Relaxed structures: Zn2Cd3Sn3O8

Hydrostatic pressure was applied to Zn2Cd3Sn3O8. The atoms and the lattice relaxed at each pressure.

Zn2Cd3Sn3O8 (P4mm), unstable to distortion according to a learned potential, relaxed in vdW-DF-cx (SIESTA):
{"group": "P4mm", "cell": {"a": 4.016, "c": 15.174}, "sites": [["Cd", "1a", 0, 0, 0.0373], ["Cd", "1a", 0, 0, 0.3153], ["Cd", "1b", 0.5, 0.5, 0.6707], ["O", "2c", 0, 0.5, 0.2554], ["O", "2c", 0, 0.5, 0.5321], ["O", "2c", 0, 0.5, 0.7301], ["O", "2c", 0, 0.5, 0.9797], ["Sn", "1a", 0, 0, 0.8044], ["Sn", "1b", 0.5, 0.5, 0.1864], ["Sn", "1b", 0.5, 0.5, 0.4564], ["Zn", "1a", 0, 0, 0.5748], ["Zn", "1b", 0.5, 0.5, 0.9603]]}

Zn2Cd3Sn3O8 (P4mm), at 1 GPa, relaxed in PBE+D3(BJ) (VASP):
{"group": "P4mm", "cell": {"a": 4.003, "c": 15.419}, "sites": [["Cd", "1a", 0, 0, 0.04], ["Cd", "1a", 0, 0, 0.3143], ["Cd", "1b", 0.5, 0.5, 0.6779], ["O", "2c", 0, 0.5, 0.2502], ["O", "2c", 0, 0.5, 0.529], ["O", "2c", 0, 0.5, 0.7382], ["O", "2c", 0, 0.5, 0.9793], ["Sn", "1a", 0, 0, 0.8069], ["Sn", "1b", 0.5, 0.5, 0.1855], ["Sn", "1b", 0.5, 0.5, 0.4558], ["Zn", "1a", 0, 0, 0.5648], ["Zn", "1b", 0.5, 0.5, 0.9615]]}

Zn2Cd3Sn3O8 (P4mm), at 1 GPa, relaxed in vdW-DF-cx (SIESTA):
{"group": "P4mm", "cell": {"a": 3.985, "c": 14.789}, "sites": [["Cd", "1a", 0, 0, 0.0386], ["Cd", "1a", 0, 0, 0.3174], ["Cd", "1b", 0.5, 0.5, 0.6726], ["O", "2c", 0, 0.5, 0.2504], ["O", "2c", 0, 0.5, 0.5358], ["O", "2c", 0, 0.5, 0.7381], ["O", "2c", 0, 0.5, 0.9732], ["Sn", "1a", 0, 0, 0.8118], ["Sn", "1b", 0.5, 0.5, 0.1812], ["Sn", "1b", 0.5, 0.5, 0.4542], ["Zn", "1a", 0, 0, 0.576], ["Zn", "1b", 0.5, 0.5, 0.9533]]}

Zn2Cd3Sn3O8 (P4mm), at 2 GPa, relaxed in PBE+D3(BJ) (VASP):
{"group": "P4mm", "cell": {"a": 3.973, "c": 14.959}, "sites": [["Cd", "1a", 0, 0, 0.0397], ["Cd", "1a", 0, 0, 0.3166], ["Cd", "1b", 0.5, 0.5, 0.6792], ["O", "2c", 0, 0.5, 0.2444], ["O", "2c", 0, 0.5, 0.5347], ["O", "2c", 0, 0.5, 0.747], ["O", "2c", 0, 0.5, 0.9706], ["Sn", "1a", 0, 0, 0.8144], ["Sn", "1b", 0.5, 0.5, 0.1801], ["Sn", "1b", 0.5, 0.5, 0.4543], ["Zn", "1a", 0, 0, 0.5674], ["Zn", "1b", 0.5, 0.5, 0.9547]]}

Zn2Cd3Sn3O8 (P4mm), at 2 GPa, relaxed in vdW-DF-cx (SIESTA):
{"group": "P4mm", "cell": {"a": 3.953, "c": 14.471}, "sites": [["Cd", "1a", 0, 0, 0.041], ["Cd", "1a", 0, 0, 0.3199], ["Cd", "1b", 0.5, 0.5, 0.6739], ["O", "2c", 0, 0.5, 0.2443], ["O", "2c", 0, 0.5, 0.541], ["O", "2c", 0, 0.5, 0.7475], ["O", "2c", 0, 0.5, 0.9651], ["Sn", "1a", 0, 0, 0.8187], ["Sn", "1b", 0.5, 0.5, 0.1761], ["Sn", "1b", 0.5, 0.5, 0.4516], ["Zn", "1a", 0, 0, 0.5754], ["Zn", "1b", 0.5, 0.5, 0.9477]]}

Zn2Cd3Sn3O8 (P4mm), at 3 GPa, relaxed in PBE+D3(BJ) (VASP):
{"group": "P4mm", "cell": {"a": 3.952, "c": 14.676}, "sites": [["Cd", "1a", 0, 0, 0.042], ["Cd", "1a", 0, 0, 0.3191], ["Cd", "1b", 0.5, 0.5, 0.6783], ["O", "2c", 0, 0.5, 0.2418], ["O", "2c", 0, 0.5, 0.5374], ["O", "2c", 0, 0.5, 0.7507], ["O", "2c", 0, 0.5, 0.9666], ["Sn", "1a", 0, 0, 0.8178], ["Sn", "1b", 0.5, 0.5, 0.1776], ["Sn", "1b", 0.5, 0.5, 0.4523], ["Zn", "1a", 0, 0, 0.5679], ["Zn", "1b", 0.5, 0.5, 0.9519]]}

Zn2Cd3Sn3O8 (P4mm), at 3 GPa, relaxed in vdW-DF-cx (SIESTA):
{"group": "P4mm", "cell": {"a": 3.935, "c": 14.308}, "sites": [["Cd", "1a", 0, 0, 0.0436], ["Cd", "1a", 0, 0, 0.3217], ["Cd", "1b", 0.5, 0.5, 0.6729], ["O", "2c", 0, 0.5, 0.243], ["O", "2c", 0, 0.5, 0.5418], ["O", "2c", 0, 0.5, 0.7492], ["O", "2c", 0, 0.5, 0.9637], ["Sn", "1a", 0, 0, 0.8206], ["Sn", "1b", 0.5, 0.5, 0.1746], ["Sn", "1b", 0.5, 0.5, 0.4497], ["Zn", "1a", 0, 0, 0.5753], ["Zn", "1b", 0.5, 0.5, 0.9462]]}

Zn2Cd3Sn3O8 (P4mm), at 4 GPa, relaxed in PBE+D3(BJ) (VASP):
{"group": "P4mm", "cell": {"a": 3.822, "c": 14.737}, "sites": [["Cd", "1a", 0, 0, 0.0529], ["Cd", "1a", 0, 0, 0.3235], ["Cd", "1b", 0.5, 0.5, 0.6813], ["O", "2c", 0, 0.5, 0.239], ["O", "2c", 0, 0.5, 0.5405], ["O", "2c", 0, 0.5, 0.7554], ["O", "2c", 0, 0.5, 0.9279], ["Sn", "1a", 0, 0, 0.8322], ["Sn", "1b", 0.5, 0.5, 0.1745], ["Sn", "1b", 0.5, 0.5, 0.4555], ["Zn", "1a", 0, 0, 0.5821], ["Zn", "1b", 0.5, 0.5, 0.9725]]}

Zn2Cd3Sn3O8 (P4mm), at 4 GPa, relaxed in vdW-DF-cx (SIESTA):
{"group": "P4mm", "cell": {"a": 3.834, "c": 14.437}, "sites": [["Cd", "1a", 0, 0, 0.0505], ["Cd", "1a", 0, 0, 0.3246], ["Cd", "1b", 0.5, 0.5, 0.6755], ["O", "2c", 0, 0.5, 0.2431], ["O", "2c", 0, 0.5, 0.5432], ["O", "2c", 0, 0.5, 0.751], ["O", "2c", 0, 0.5, 0.9294], ["Sn", "1a", 0, 0, 0.83], ["Sn", "1b", 0.5, 0.5, 0.1738], ["Sn", "1b", 0.5, 0.5, 0.4537], ["Zn", "1a", 0, 0, 0.5871], ["Zn", "1b", 0.5, 0.5, 0.9713]]}
